Relaxed structures: Ta2Pt2SSe7

Biaxial strain was applied to Ta2Pt2SSe7 in the (001) plane. Positive strain is tensile. Indices refer to the conventional cell of the ordered crystal (Pm). The atoms and the rest of the lattice relaxed, so that the only stress is the imposed one.

Ta2Pt2SSe7 (Pm), +0.75% biaxial strain in the (001) plane, relaxed in PBE+D3(BJ) (VASP):
{"group": "Pm", "cell": {"a": 6.084, "b": 3.576, "c": 11.451, "beta": 91.37}, "sites": [["Pt", "1b", 0.036, 0.5, 0.5036], ["Pt", "1b", 0.0504, 0.5, 0.005], ["S", "1a", 0.1481, 0, 0.1356], ["Se", "1a", 0.1636, 0, 0.6441], ["Se", "1a", 0.8392, 0, 0.8987], ["Se", "1a", 0.8405, 0, 0.3857], ["Se", "1b", 0.3553, 0.5, 0.33], ["Se", "1b", 0.3793, 0.5, 0.8479], ["Se", "1b", 0.6473, 0.5, 0.1403], ["Se", "1b", 0.6595, 0.5, 0.6151], ["Ta", "1a", 0.4403, 0, 0.0068], ["Ta", "1a", 0.4405, 0, 0.4872]]}

Ta2Pt2SSe7 (Pm), +1.5% biaxial strain in the (001) plane, relaxed in PBE+D3(BJ) (VASP):
{"group": "Pm", "cell": {"a": 6.129, "b": 3.603, "c": 11.371, "beta": 91.51}, "sites": [["Pt", "1b", 0.0356, 0.5, 0.5035], ["Pt", "1b", 0.0521, 0.5, 0.0036], ["S", "1a", 0.1475, 0, 0.1345], ["Se", "1a", 0.164, 0, 0.644], ["Se", "1a", 0.8395, 0, 0.8991], ["Se", "1a", 0.8402, 0, 0.3861], ["Se", "1b", 0.3538, 0.5, 0.3304], ["Se", "1b", 0.3805, 0.5, 0.8477], ["Se", "1b", 0.6446, 0.5, 0.141], ["Se", "1b", 0.6602, 0.5, 0.6153], ["Ta", "1a", 0.4405, 0, 0.007], ["Ta", "1a", 0.4414, 0, 0.4877]]}

Ta2Pt2SSe7 (Pm), +2.25% biaxial strain in the (001) plane, relaxed in PBE+D3(BJ) (VASP):
{"group": "Pm", "cell": {"a": 6.174, "b": 3.629, "c": 11.295, "beta": 91.63}, "sites": [["Pt", "1b", 0.0353, 0.5, 0.5036], ["Pt", "1b", 0.0538, 0.5, 0.0022], ["S", "1a", 0.1469, 0, 0.1333], ["Se", "1a", 0.1645, 0, 0.6439], ["Se", "1a", 0.8399, 0, 0.8996], ["Se", "1a", 0.8401, 0, 0.3867], ["Se", "1b", 0.3524, 0.5, 0.3309], ["Se", "1b", 0.382, 0.5, 0.8473], ["Se", "1b", 0.6413, 0.5, 0.1417], ["Se", "1b", 0.6609, 0.5, 0.6156], ["Ta", "1a", 0.4406, 0, 0.0071], ["Ta", "1a", 0.4424, 0, 0.4881]]}

Ta2Pt2SSe7 (Pm), +2.25% biaxial strain in the (001) plane, other dimensions held, relaxed in PBE+D3(BJ) (VASP):
{"group": "Pm", "cell": {"a": 6.175, "b": 3.629, "c": 11.543, "beta": 91.27}, "sites": [["Pt", "1b", 0.0353, 0.5, 0.5028], ["Pt", "1b", 0.0516, 0.5, 0.0053], ["S", "1a", 0.1469, 0, 0.1334], ["Se", "1a", 0.1657, 0, 0.64], ["Se", "1a", 0.8405, 0, 0.9034], ["Se", "1a", 0.8429, 0, 0.3873], ["Se", "1b", 0.3549, 0.5, 0.3313], ["Se", "1b", 0.381, 0.5, 0.8517], ["Se", "1b", 0.6406, 0.5, 0.1401], ["Se", "1b", 0.6589, 0.5, 0.6109], ["Ta", "1a", 0.439, 0, 0.0081], ["Ta", "1a", 0.4425, 0, 0.4857]]}
